Relaxed structures: Pt4Ag5

In Pt4Ag5, one Pt atom in 12 was replaced by Cu or Zn. All runs used one cell of 27 atoms, in which the atoms and the lattice relaxed.

Pt4Ag5 (I4/mmm), relaxed in r2SCAN+SOC:
{"group": "I4/mmm", "cell": {"a": 8.581, "c": 3.973}, "sites": [["Ag", "2a", 0, 0, 0], ["Ag", "8h", 0.1672, 0.1672, 0.5], ["Pt", "8i", 0, 0.3414, 0]]}

Pt4Ag5 (I4/mmm), relaxed in HSE06:
{"group": "I4/mmm", "cell": {"a": 8.608, "c": 3.981}, "sites": [["Ag", "2a", 0, 0, 0], ["Ag", "8h", 0.1677, 0.1677, 0.5], ["Pt", "8i", 0, 0.3422, 0]]}

Pt4Ag5 (I4/mmm), relaxed in HISS:
{"group": "I4/mmm", "cell": {"a": 8.602, "c": 3.977}, "sites": [["Ag", "2a", 0, 0, 0], ["Ag", "8h", 0.1679, 0.1679, 0.5], ["Pt", "8i", 0, 0.3426, 0]]}

Cu substituting for Pt in Pt4Ag5 (I4/mmm), 1 in 12, relaxed in r2SCAN:
{"group": "Imm2", "cell": {"a": 8.548, "b": 11.925, "c": 8.558}, "sites": [["Ag", "2a", 0, 0, 0.9996], ["Ag", "4c", 0.1673, 0.5, 0.8324], ["Ag", "4c", 0.1701, 0.5, 0.1674], ["Ag", "4d", 0, 0.3333, 0.0003], ["Ag", "8e", 0.1658, 0.1652, 0.8319], ["Ag", "8e", 0.1674, 0.1669, 0.1677], ["Cu", "2a", 0, 0, 0.6523], ["Pt", "2a", 0, 0, 0.3433], ["Pt", "4c", 0.1597, 0.5, 0.4992], ["Pt", "4d", 0, 0.332, 0.6594], ["Pt", "4d", 0, 0.333, 0.3405], ["Pt", "8e", 0.1589, 0.1645, 0.502]]}

Cu substituting for Pt in Pt4Ag5 (I4/mmm), 1 in 12, relaxed in PBEsol:
{"group": "Imm2", "cell": {"a": 8.466, "b": 11.827, "c": 8.471}, "sites": [["Ag", "2a", 0, 0, 0.9994], ["Ag", "4c", 0.1672, 0.5, 0.8326], ["Ag", "4c", 0.17, 0.5, 0.1672], ["Ag", "4d", 0, 0.3333, 0.0002], ["Ag", "8e", 0.1657, 0.1653, 0.8319], ["Ag", "8e", 0.1672, 0.1669, 0.1674], ["Cu", "2a", 0, 0, 0.6554], ["Pt", "2a", 0, 0, 0.3427], ["Pt", "4c", 0.1603, 0.5, 0.4993], ["Pt", "4d", 0, 0.3321, 0.6601], ["Pt", "4d", 0, 0.333, 0.3397], ["Pt", "8e", 0.1595, 0.1647, 0.5017]]}

Cu substituting for Pt in Pt4Ag5 (I4/mmm), 1 in 12, relaxed in r2SCAN+SOC:
{"group": "Imm2", "cell": {"a": 8.549, "b": 11.907, "c": 8.559}, "sites": [["Ag", "2a", 0, 0, 0.9998], ["Ag", "4c", 0.1672, 0.5, 0.8324], ["Ag", "4c", 0.1701, 0.5, 0.1672], ["Ag", "4d", 0, 0.3333, 0.0003], ["Ag", "8e", 0.1657, 0.1652, 0.8319], ["Ag", "8e", 0.1673, 0.1669, 0.1677], ["Cu", "2a", 0, 0, 0.6529], ["Pt", "2a", 0, 0, 0.3441], ["Pt", "4c", 0.1591, 0.5, 0.4992], ["Pt", "4d", 0, 0.3319, 0.6587], ["Pt", "4d", 0, 0.3329, 0.341], ["Pt", "8e", 0.1584, 0.1646, 0.5019]]}

Cu substituting for Pt in Pt4Ag5 (I4/mmm), 1 in 12, relaxed in HSE06:
{"group": "Imm2", "cell": {"a": 8.571, "b": 11.953, "c": 8.584}, "sites": [["Ag", "2a", 0, 0, 0.0011], ["Ag", "4c", 0.1679, 0.5, 0.8318], ["Ag", "4c", 0.1703, 0.5, 0.1675], ["Ag", "4d", 0, 0.3334, 0.0001], ["Ag", "8e", 0.1666, 0.1658, 0.8318], ["Ag", "8e", 0.1679, 0.1669, 0.1682], ["Cu", "2a", 0, 0, 0.6537], ["Pt", "2a", 0, 0, 0.3449], ["Pt", "4c", 0.1587, 0.5, 0.499], ["Pt", "4d", 0, 0.3321, 0.658], ["Pt", "4d", 0, 0.3333, 0.3409], ["Pt", "8e", 0.1581, 0.165, 0.5015]]}

Cu substituting for Pt in Pt4Ag5 (I4/mmm), 1 in 12, relaxed in HISS:
{"group": "Imm2", "cell": {"a": 8.564, "b": 11.942, "c": 8.579}, "sites": [["Ag", "2a", 0, 0, 0.0015], ["Ag", "4c", 0.1681, 0.5, 0.8316], ["Ag", "4c", 0.1704, 0.5, 0.1676], ["Ag", "4d", 0, 0.3334, 0.0001], ["Ag", "8e", 0.1668, 0.1659, 0.8317], ["Ag", "8e", 0.168, 0.1668, 0.1683], ["Cu", "2a", 0, 0, 0.6539], ["Pt", "2a", 0, 0, 0.3456], ["Pt", "4c", 0.1584, 0.5, 0.4989], ["Pt", "4d", 0, 0.3322, 0.6575], ["Pt", "4d", 0, 0.3333, 0.341], ["Pt", "8e", 0.1578, 0.1651, 0.5014]]}

Zn substituting for Pt in Pt4Ag5 (I4/mmm), 1 in 12, relaxed in r2SCAN:
{"group": "Imm2", "cell": {"a": 8.545, "b": 11.959, "c": 8.565}, "sites": [["Ag", "2a", 0, 0, 0.9988], ["Ag", "4c", 0.1673, 0.5, 0.8328], ["Ag", "4c", 0.1684, 0.5, 0.1692], ["Ag", "4d", 0, 0.3335, 0.0008], ["Ag", "8e", 0.1665, 0.1658, 0.8332], ["Ag", "8e", 0.1676, 0.1673, 0.1678], ["Pt", "2a", 0, 0, 0.3362], ["Pt", "4c", 0.1598, 0.5, 0.5003], ["Pt", "4d", 0, 0.3316, 0.66], ["Pt", "4d", 0, 0.3325, 0.3411], ["Pt", "8e", 0.1596, 0.164, 0.5029], ["Zn", "2a", 0, 0, 0.6414]]}

Zn substituting for Pt in Pt4Ag5 (I4/mmm), 1 in 12, relaxed in PBEsol:
{"group": "Imm2", "cell": {"a": 8.466, "b": 11.854, "c": 8.481}, "sites": [["Ag", "2a", 0, 0, 0.999], ["Ag", "4c", 0.1672, 0.5, 0.8329], ["Ag", "4c", 0.1684, 0.5, 0.1685], ["Ag", "4d", 0, 0.3334, 0.0005], ["Ag", "8e", 0.1663, 0.1657, 0.8329], ["Ag", "8e", 0.1673, 0.1671, 0.1675], ["Pt", "2a", 0, 0, 0.3373], ["Pt", "4c", 0.1603, 0.5, 0.5001], ["Pt", "4d", 0, 0.3318, 0.6606], ["Pt", "4d", 0, 0.3327, 0.3402], ["Pt", "8e", 0.1602, 0.1645, 0.5022], ["Zn", "2a", 0, 0, 0.6479]]}

Zn substituting for Pt in Pt4Ag5 (I4/mmm), 1 in 12, relaxed in r2SCAN+SOC:
{"group": "Imm2", "cell": {"a": 8.555, "b": 11.919, "c": 8.575}, "sites": [["Ag", "2a", 0, 0, 0.9994], ["Ag", "4c", 0.1672, 0.5, 0.8327], ["Ag", "4c", 0.1684, 0.5, 0.1688], ["Ag", "4d", 0, 0.3334, 0.0006], ["Ag", "8e", 0.1664, 0.1657, 0.833], ["Ag", "8e", 0.1675, 0.1672, 0.1678], ["Pt", "2a", 0, 0, 0.3375], ["Pt", "4c", 0.1591, 0.5, 0.5], ["Pt", "4d", 0, 0.3316, 0.6592], ["Pt", "4d", 0, 0.3325, 0.3415], ["Pt", "8e", 0.1591, 0.1641, 0.5026], ["Zn", "2a", 0, 0, 0.6433]]}

Zn substituting for Pt in Pt4Ag5 (I4/mmm), 1 in 12, relaxed in HSE06:
{"group": "Imm2", "cell": {"a": 8.568, "b": 11.991, "c": 8.591}, "sites": [["Ag", "2a", 0, 0, 0.9998], ["Ag", "4c", 0.1679, 0.5, 0.8324], ["Ag", "4c", 0.1685, 0.5, 0.1698], ["Ag", "4d", 0, 0.3335, 0.0007], ["Ag", "8e", 0.1674, 0.1662, 0.8331], ["Ag", "8e", 0.168, 0.1673, 0.1684], ["Pt", "2a", 0, 0, 0.3361], ["Pt", "4c", 0.1589, 0.5, 0.5006], ["Pt", "4d", 0, 0.3316, 0.6589], ["Pt", "4d", 0, 0.3328, 0.3414], ["Pt", "8e", 0.159, 0.1643, 0.5029], ["Zn", "2a", 0, 0, 0.6391]]}

Zn substituting for Pt in Pt4Ag5 (I4/mmm), 1 in 12, relaxed in HISS:
{"group": "Imm2", "cell": {"a": 8.56, "b": 11.979, "c": 8.588}, "sites": [["Ag", "2a", 0, 0, 0.9998], ["Ag", "4c", 0.168, 0.5, 0.8323], ["Ag", "4c", 0.1685, 0.5, 0.1702], ["Ag", "4d", 0, 0.3336, 0.0008], ["Ag", "8e", 0.1675, 0.1663, 0.8332], ["Ag", "8e", 0.1682, 0.1674, 0.1686], ["Pt", "2a", 0, 0, 0.3354], ["Pt", "4c", 0.1587, 0.5, 0.5009], ["Pt", "4d", 0, 0.3316, 0.6586], ["Pt", "4d", 0, 0.3328, 0.3417], ["Pt", "8e", 0.1587, 0.1642, 0.5031], ["Zn", "2a", 0, 0, 0.6365]]}
